Relaxed structures: Ga2Al5P7

In Ga2Al5P7, one Ga atom in 4 was replaced by Si or Ni. All runs used one cell of 28 atoms, in which the atoms and the lattice relaxed.

Ga2Al5P7 (Imm2), relaxed in r2SCAN (our DFT code):
{"group": "Imm2", "cell": {"a": 3.871, "b": 27.082, "c": 5.469}, "sites": [["Al", "2a", 0, 0, 0.0001], ["Al", "4d", 0, 0.1431, 0.0003], ["Al", "4d", 0, 0.4284, 0.0002], ["Ga", "4d", 0, 0.2854, 0.9998], ["P", "2b", 0, 0.5, 0.7502], ["P", "4d", 0, 0.0716, 0.7503], ["P", "4d", 0, 0.2144, 0.7492], ["P", "4d", 0, 0.3569, 0.75]]}

Ga2Al5P7 (Imm2), relaxed in optPBE-vdW (VASP):
{"group": "Imm2", "cell": {"a": 3.904, "b": 27.309, "c": 5.516}, "sites": [["Al", "2a", 0, 0, 0.9999], ["Al", "4d", 0, 0.1427, 0.0004], ["Al", "4d", 0, 0.4286, 0.0001], ["Ga", "4d", 0, 0.2857, 0.9999], ["P", "2b", 0, 0.5, 0.7495], ["P", "4d", 0, 0.0714, 0.7496], ["P", "4d", 0, 0.214, 0.7511], ["P", "4d", 0, 0.3575, 0.7489]]}

Ga2Al5P7 (Imm2), relaxed in r2SCAN+rVV10 (our DFT code):
{"group": "Imm2", "cell": {"a": 3.863, "b": 27.028, "c": 5.458}, "sites": [["Al", "2a", 0, 0, 0.0001], ["Al", "4d", 0, 0.1432, 0.0003], ["Al", "4d", 0, 0.4284, 0.0001], ["Ga", "4d", 0, 0.2854, 0.9999], ["P", "2b", 0, 0.5, 0.7502], ["P", "4d", 0, 0.0716, 0.7504], ["P", "4d", 0, 0.2144, 0.749], ["P", "4d", 0, 0.3568, 0.7501]]}

Si substituting for Ga in Ga2Al5P7 (Imm2), 1 in 4, relaxed in r2SCAN (our DFT code):
28
Lattice="3.9204 0.0046 5.3742 3.92 -0.0027 -5.374 1.9636 13.4849 -2.678" pbc="T T T"
Al 3.921 1.913 -5.352
Ga 3.954 5.806 -5.377
Al 3.946 9.6 -5.365
Al 7.846 13.478 -5.345
P 5.882 5.791 -4.036
P 5.883 9.628 -4.037
Al 1.958 0.01 -2.666
Al 1.96 3.888 -2.659
Al 5.882 3.856 -2.678
Si 1.961 7.685 -2.663
Ga 5.883 7.711 -2.684
Al 5.884 11.559 -2.674
Al 1.964 11.522 -2.641
P 3.88 7.708 -1.432
P 7.885 7.708 -1.43
P 3.921 0.007 -1.345
P 3.929 3.877 -1.341
P 7.833 3.864 -1.335
P 3.937 11.54 -1.326
P 7.831 11.552 -1.324
Al 3.92 1.937 0.017
Ga 3.889 5.816 -0.005
Al 3.9 9.599 0.01
P 1.963 1.927 1.345
P 5.88 5.869 1.338
P 5.878 1.961 1.351
P 5.883 9.535 1.365
P 5.883 13.457 1.365

Si substituting for Ga in Ga2Al5P7 (Imm2), 1 in 4, relaxed in PBEsol (our DFT code):
28
Lattice="3.916 0.0076 5.3612 3.9146 -0.0029 -5.3603 1.9657 13.4565 -2.6671" pbc="T T T"
Ga 3.952 5.793 -5.358
Al 3.917 1.906 -5.335
Al 3.941 9.577 -5.349
Al 7.844 13.451 -5.324
P 5.877 5.785 -4.022
P 5.879 9.612 -4.027
Al 1.953 0.012 -2.66
Al 1.957 3.883 -2.653
Al 5.877 3.851 -2.668
Si 1.96 7.659 -2.656
Ga 5.878 7.704 -2.677
Al 5.88 11.539 -2.663
Al 1.967 11.492 -2.624
P 3.879 7.693 -1.429
P 7.875 7.691 -1.425
P 3.916 0.01 -1.345
P 3.923 3.874 -1.337
P 7.825 3.86 -1.327
P 3.939 11.516 -1.316
P 7.823 11.531 -1.316
Al 3.915 1.936 0.017
Ga 3.883 5.807 -0.003
Al 3.903 9.576 0.015
P 1.963 1.925 1.344
P 5.87 1.962 1.347
P 5.872 5.856 1.324
P 5.881 9.513 1.369
P 5.882 13.427 1.369

Si substituting for Ga in Ga2Al5P7 (Imm2), 1 in 4, relaxed in optPBE-vdW (VASP):
28
Lattice="3.9555 0.0032 5.4227 3.956 -0.0044 -5.4232 1.9763 13.5876 -2.702" pbc="T T T"
Al 3.955 1.919 -5.401
Ga 3.988 5.842 -5.428
Al 3.979 9.684 -5.412
Al 7.911 13.578 -5.394
P 5.934 5.819 -4.064
P 5.933 9.714 -4.078
Al 1.976 0.011 -2.689
Al 1.977 3.909 -2.681
Al 5.934 3.868 -2.704
Si 1.977 7.757 -2.682
Ga 5.933 7.77 -2.704
Al 1.976 11.614 -2.666
Al 5.933 11.653 -2.697
P 3.957 0.006 -1.362
P 3.965 3.888 -1.36
P 7.902 3.873 -1.356
P 3.911 7.777 -1.437
P 7.955 7.776 -1.435
P 3.967 11.632 -1.343
P 7.897 11.644 -1.339
Al 3.956 1.944 0.018
Ga 3.923 5.852 -0.006
Al 3.929 9.682 0.011
P 1.98 1.933 1.35
P 5.931 1.971 1.359
P 5.932 5.909 1.366
P 5.932 9.62 1.37
P 5.93 13.557 1.372

Si substituting for Ga in Ga2Al5P7 (Imm2), 1 in 4, relaxed in r2SCAN+rVV10 (our DFT code):
28
Lattice="3.914 0.0038 5.3604 3.9137 -0.0026 -5.3603 1.9593 13.4601 -2.6722" pbc="T T T"
Ga 3.947 5.796 -5.363
Al 3.939 9.581 -5.352
Al 3.914 1.91 -5.338
Al 7.832 13.453 -5.332
P 5.872 5.781 -4.027
P 5.873 9.608 -4.027
Al 1.955 0.011 -2.659
Al 1.956 3.883 -2.652
Al 5.872 3.85 -2.671
Si 1.958 7.67 -2.657
Ga 5.872 7.695 -2.678
Al 5.873 11.537 -2.668
Al 1.959 11.5 -2.636
P 3.873 7.692 -1.43
P 7.871 7.691 -1.428
P 3.915 0.007 -1.342
P 3.922 3.872 -1.337
P 7.82 3.858 -1.332
P 3.929 11.517 -1.324
P 7.817 11.529 -1.322
Al 3.914 1.935 0.017
Ga 3.882 5.806 -0.003
Al 3.893 9.579 0.009
P 1.96 1.924 1.342
P 5.869 1.958 1.347
P 5.87 5.858 1.331
P 5.873 9.515 1.36
P 5.872 13.431 1.36

Ni substituting for Ga in Ga2Al5P7 (Imm2), 1 in 4, spin-polarized, relaxed in r2SCAN (our DFT code):
28
Lattice="3.8738 -0.001 5.4126 3.8749 0.0009 -5.4133 1.9373 13.4878 -2.7089" pbc="T T T"
Al 3.872 1.927 -5.411
P 5.813 5.793 -4.088
P 5.812 9.62 -4.081
Al 1.935 0.005 -2.704
Al 1.937 3.924 -2.705
Al 5.812 3.872 -2.714
Ga 5.812 7.701 -2.72
Al 5.812 11.546 -2.713
Ni 1.937 7.698 -2.629
P 3.877 0.002 -1.354
P 3.884 3.884 -1.351
P 3.838 7.701 -1.443
P 7.785 7.701 -1.442
P 3.881 11.533 -1.352
P 7.74 3.874 -1.348
P 7.742 11.544 -1.349
Al 3.877 1.942 -0.001
Ga 3.889 5.83 -0.006
Ga 7.733 5.826 -0.006
Al 3.887 9.586 -0.002
Al 7.735 9.59 -0.002
Al 3.876 13.475 -0.004
P 1.939 1.928 1.352
P 5.81 1.96 1.365
P 5.811 5.929 1.418
P 5.811 9.486 1.415
P 5.809 13.459 1.361
Al 5.81 11.493 2.7

Ni substituting for Ga in Ga2Al5P7 (Imm2), 1 in 4, spin-polarized, relaxed in PBEsol (our DFT code) (doubtful):
28
Lattice="3.8405 -0.0093 5.4609 3.841 0.0044 -5.4613 1.9121 13.3681 -2.7476" pbc="T T T"
P 5.762 5.744 -4.118
P 5.752 9.524 -4.112
Al 5.761 3.837 -2.736
Al 1.923 3.931 -2.725
Ni 1.915 7.649 -2.69
Ga 5.756 7.627 -2.724
Al 5.752 11.441 -2.748
P 3.739 7.613 -1.468
P 7.772 7.618 -1.465
P 3.843 0.003 -1.364
P 7.675 3.842 -1.357
P 3.851 3.863 -1.356
P 3.829 11.413 -1.385
P 7.672 11.434 -1.377
Al 3.844 1.929 -0.001
Al 7.679 1.897 -0.004
Ga 3.856 5.79 0.004
Ga 7.67 5.78 -0.001
Al 3.831 9.483 -0.02
Al 7.668 9.491 -0.016
Al 3.83 13.342 -0.024
P 1.921 1.903 1.364
P 5.762 1.962 1.379
P 5.764 5.928 1.423
P 5.747 9.342 1.387
P 5.75 13.315 1.352
Al 5.762 0.007 2.728
Al 5.748 11.346 2.695

Ni substituting for Ga in Ga2Al5P7 (Imm2), 1 in 4, spin-polarized, relaxed in r2SCAN+rVV10 (our DFT code):
28
Lattice="3.866 -0.0009 5.4017 3.8677 0.001 -5.4028 1.934 13.4576 -2.7037" pbc="T T T"
Al 3.865 1.923 -5.4
P 5.802 5.781 -4.082
P 5.802 9.597 -4.074
Al 1.932 0.006 -2.699
Al 1.933 3.92 -2.7
Al 5.801 3.866 -2.71
Ga 5.801 7.683 -2.714
Al 5.802 11.519 -2.708
Ni 1.933 7.679 -2.621
P 3.869 0.003 -1.351
P 3.83 7.683 -1.443
P 7.771 7.683 -1.441
P 3.876 3.878 -1.348
P 7.725 3.867 -1.345
P 3.874 11.506 -1.349
P 7.728 11.518 -1.346
Al 3.869 1.939 -0.001
Ga 3.882 5.819 -0.006
Ga 7.718 5.814 -0.006
Al 3.88 9.562 -0.002
Al 7.72 9.567 -0.002
Al 3.869 13.444 -0.004
P 1.935 1.924 1.35
P 5.799 1.959 1.362
P 5.8 5.92 1.413
P 5.8 9.458 1.412
P 5.799 13.427 1.358
Al 5.799 11.463 2.694
